Relaxed structures: Ba3SrNb2O9

A uniaxial stress strained Ba3SrNb2O9 along [11-20]. Positive strain is tensile. The atoms and the rest of the lattice relaxed, so that the only stress is the imposed one.

Ba3SrNb2O9 (P-3m1), relaxed in r2SCAN (VASP):
{"group": "P-3m1", "cell": {"a": 5.959, "c": 7.653}, "sites": [["Ba", "1a", 0, 0, 0], ["Ba", "2d", "1/3", "2/3", 0.2967], ["Nb", "2d", "1/3", "2/3", 0.8325], ["O", "3e", 0, 0.5, 0], ["O", "6i", 0.1771, 0.3542, 0.7027], ["Sr", "1b", 0, 0, 0.5]]}

Ba3SrNb2O9 (P-3m1), relaxed in r2SCAN+rVV10 (VASP):
{"group": "P-3m1", "cell": {"a": 5.971, "c": 7.624}, "sites": [["Ba", "1a", 0, 0, 0], ["Ba", "2d", "1/3", "2/3", 0.3024], ["Nb", "2d", "1/3", "2/3", 0.833], ["O", "3e", 0, 0.5, 0], ["O", "6i", 0.176, 0.3521, 0.7001], ["Sr", "1b", 0, 0, 0.5]]}

Ba3SrNb2O9 (P-3m1), -1.2% uniaxial strain along [11-20], relaxed in r2SCAN (VASP):
{"group": "C2/m", "cell": {"a": 10.346, "b": 5.887, "c": 7.7, "beta": 90.09}, "sites": [["Ba", "2a", 0, 0, 0], ["Ba", "4i", 0.1668, 0.5, 0.7055], ["Nb", "4i", 0.1668, 0.5, 0.1672], ["O", "2b", 0, 0.5, 0], ["O", "4e", 0.25, 0.25, 0], ["O", "4i", 0.1773, 0, 0.7027], ["O", "8j", 0.0889, 0.2631, 0.2956], ["Sr", "2c", 0, 0, 0.5]]}

Ba3SrNb2O9 (P-3m1), -1.2% uniaxial strain along [11-20], relaxed in PBEsol (VASP):
{"group": "C2/m", "cell": {"a": 10.242, "b": 5.828, "c": 7.754, "beta": 90.06}, "sites": [["Ba", "2a", 0, 0, 0], ["Ba", "4i", 0.1666, 0.5, 0.7164], ["Nb", "4i", 0.1667, 0.5, 0.1675], ["O", "2b", 0, 0.5, 0], ["O", "4e", 0.25, 0.25, 0], ["O", "4i", 0.1754, 0, 0.7057], ["O", "8j", 0.0874, 0.2599, 0.2922], ["Sr", "2c", 0, 0, 0.5]]}

Ba3SrNb2O9 (P-3m1), +1.2% uniaxial strain along [11-20], relaxed in r2SCAN (VASP):
{"group": "C2/m", "cell": {"a": 10.299, "b": 6.03, "c": 7.608, "beta": 90.11}, "sites": [["Ba", "2a", 0, 0, 0], ["Ba", "4i", 0.1663, 0.5, 0.299], ["Nb", "4i", 0.1665, 0.5, 0.8322], ["O", "2b", 0, 0.5, 0], ["O", "4e", 0.25, 0.25, 0], ["O", "4i", 0.1771, 0, 0.2975], ["O", "8j", 0.088, 0.2682, 0.701], ["Sr", "2c", 0, 0, 0.5]]}

Ba3SrNb2O9 (P-3m1), +1.2% uniaxial strain along [11-20], relaxed in PBEsol (VASP):
{"group": "C2/m", "cell": {"a": 10.194, "b": 5.97, "c": 7.663, "beta": 90.08}, "sites": [["Ba", "2a", 0, 0, 0], ["Ba", "4i", 0.1665, 0.5, 0.2874], ["Nb", "4i", 0.1666, 0.5, 0.8318], ["O", "2b", 0, 0.5, 0], ["O", "4e", 0.25, 0.25, 0], ["O", "4i", 0.1743, 0, 0.2935], ["O", "8j", 0.0873, 0.2648, 0.7042], ["Sr", "2c", 0, 0, 0.5]]}

Ba3SrNb2O9 (P-3m1), +2.4% uniaxial strain along [11-20], relaxed in r2SCAN (VASP):
{"group": "C2/m", "cell": {"a": 10.278, "b": 6.101, "c": 7.56, "beta": 90.24}, "sites": [["Ba", "2a", 0, 0, 0], ["Ba", "4i", 0.1657, 0.5, 0.3018], ["Nb", "4i", 0.1663, 0.5, 0.832], ["O", "2b", 0, 0.5, 0], ["O", "4e", 0.25, 0.25, 0], ["O", "4i", 0.1771, 0, 0.2979], ["O", "8j", 0.0874, 0.271, 0.6992], ["Sr", "2c", 0, 0, 0.5]]}

Ba3SrNb2O9 (P-3m1), +2.4% uniaxial strain along [11-20], relaxed in PBEsol (VASP):
{"group": "C2/m", "cell": {"a": 10.173, "b": 6.041, "c": 7.614, "beta": 90.18}, "sites": [["Ba", "2a", 0, 0, 0], ["Ba", "4i", 0.166, 0.5, 0.2899], ["Nb", "4i", 0.1665, 0.5, 0.8315], ["O", "2b", 0, 0.5, 0], ["O", "4e", 0.25, 0.25, 0], ["O", "4i", 0.1741, 0, 0.2935], ["O", "8j", 0.0869, 0.2676, 0.7023], ["Sr", "2c", 0, 0, 0.5]]}

Ba3SrNb2O9 (P-3m1), +2.4% uniaxial strain along [11-20], relaxed in r2SCAN+rVV10 (VASP):
{"group": "C2/m", "cell": {"a": 10.3, "b": 6.114, "c": 7.524, "beta": 90.32}, "sites": [["Ba", "2a", 0, 0, 0], ["Ba", "4i", 0.1651, 0.5, 0.309], ["Nb", "4i", 0.1665, 0.5, 0.8329], ["O", "2b", 0, 0.5, 0], ["O", "4e", 0.25, 0.25, 0], ["O", "4i", 0.1761, 0, 0.3005], ["O", "8j", 0.0868, 0.2699, 0.6961], ["Sr", "2c", 0, 0, 0.5]]}

Ba3SrNb2O9 (P-3m1), +2.4% uniaxial strain along [11-20], other dimensions held, relaxed in r2SCAN (VASP):
{"group": "C2/m", "cell": {"a": 10.32, "b": 6.101, "c": 7.654, "beta": 90.0}, "sites": [["Ba", "2a", 0, 0, 0], ["Ba", "4i", 0.1661, 0.5, 0.7068], ["Nb", "4i", 0.1664, 0.5, 0.169], ["O", "2b", 0, 0.5, 0], ["O", "4e", 0.25, 0.25, 0], ["O", "4i", 0.1762, 0, 0.705], ["O", "8j", 0.0883, 0.2696, 0.2986], ["Sr", "2c", 0, 0, 0.5]]}

Ba3SrNb2O9 (P-3m1), +2.4% uniaxial strain along [11-20], other dimensions held, relaxed in PBEsol (VASP):
{"group": "C2/m", "cell": {"a": 10.217, "b": 6.041, "c": 7.709, "beta": 90.0}, "sites": [["Ba", "2a", 0, 0, 0], ["Ba", "4i", 0.1665, 0.5, 0.718], ["Nb", "4i", 0.1666, 0.5, 0.1693], ["O", "2b", 0, 0.5, 0], ["O", "4e", 0.25, 0.25, 0], ["O", "4i", 0.1736, 0, 0.7088], ["O", "8j", 0.0876, 0.2664, 0.2954], ["Sr", "2c", 0, 0, 0.5]]}
